Relaxed structures: Pb2ZrSnO6

Biaxial strain was applied to Pb2ZrSnO6 in the (001) plane. Positive strain is tensile. Indices refer to the conventional cell of the ordered crystal (Amm2). On the tetragonal axes of the simpler crystal in which Zr and Sn aren't told apart, (001) is of the type {001}. The atoms and the rest of the lattice relaxed, so that the only stress is the imposed one.

Pb2ZrSnO6 (Amm2), -2% biaxial strain in the (001) plane, relaxed in PBEsol (VASP):
{"group": "Amm2", "cell": {"a": 4.044, "b": 8.046, "c": 8.503}, "sites": [["O", "2a", 0, 0, 0.2373], ["O", "2a", 0, 0, 0.7315], ["O", "2b", 0.5, 0, 0.0071], ["O", "2b", 0.5, 0, 0.5108], ["O", "4d", 0, 0.2495, 0.5048], ["Pb", "4e", 0.5, 0.2416, 0.1911], ["Sn", "2a", 0, 0, 0.4745], ["Zr", "2a", 0, 0, 0.9631]]}

Pb2ZrSnO6 (Amm2), -1% biaxial strain in the (001) plane, relaxed in PBEsol (VASP):
{"group": "Amm2", "cell": {"a": 4.086, "b": 8.128, "c": 8.388}, "sites": [["O", "2a", 0, 0, 0.2362], ["O", "2a", 0, 0, 0.7321], ["O", "2b", 0.5, 0, 0.0051], ["O", "2b", 0.5, 0, 0.5099], ["O", "4d", 0, 0.249, 0.5033], ["Pb", "4e", 0.5, 0.2446, 0.1909], ["Sn", "2a", 0, 0, 0.476], ["Zr", "2a", 0, 0, 0.9686]]}

Pb2ZrSnO6 (Amm2), +1% biaxial strain in the (001) plane, relaxed in PBEsol (VASP):
{"group": "Amm2", "cell": {"a": 4.168, "b": 8.292, "c": 8.237}, "sites": [["O", "2a", 0, 0, 0.2363], ["O", "2a", 0, 0, 0.7331], ["O", "2b", 0.5, 0, 0.0015], ["O", "2b", 0.5, 0, 0.5097], ["O", "4d", 0, 0.2486, 0.5024], ["Pb", "4e", 0.5, 0.2492, 0.1882], ["Sn", "2a", 0, 0, 0.4787], ["Zr", "2a", 0, 0, 0.9757]]}

Pb2ZrSnO6 (Amm2), +2% biaxial strain in the (001) plane, relaxed in PBEsol (VASP):
{"group": "Amm2", "cell": {"a": 4.21, "b": 8.374, "c": 8.183}, "sites": [["O", "2a", 0, 0, 0.2368], ["O", "2a", 0, 0, 0.7336], ["O", "2b", 0.5, 0, 0.0005], ["O", "2b", 0.5, 0, 0.5099], ["O", "4d", 0, 0.2486, 0.5025], ["Pb", "4e", 0.5, 0.2493, 0.6862], ["Sn", "2a", 0, 0, 0.4799], ["Zr", "2a", 0, 0, 0.9781]]}

Pb2ZrSnO6 (Amm2), +2% biaxial strain in the (001) plane, other dimensions held, relaxed in PBEsol (VASP):
{"group": "Amm2", "cell": {"a": 4.21, "b": 8.374, "c": 8.304}, "sites": [["O", "2a", 0, 0, 0.2374], ["O", "2a", 0, 0, 0.7345], ["O", "2b", 0.5, 0, 0.0016], ["O", "2b", 0.5, 0, 0.5111], ["O", "4d", 0, 0.2487, 0.5035], ["Pb", "4e", 0.5, 0.2493, 0.1845], ["Sn", "2a", 0, 0, 0.4794], ["Zr", "2a", 0, 0, 0.9762]]}
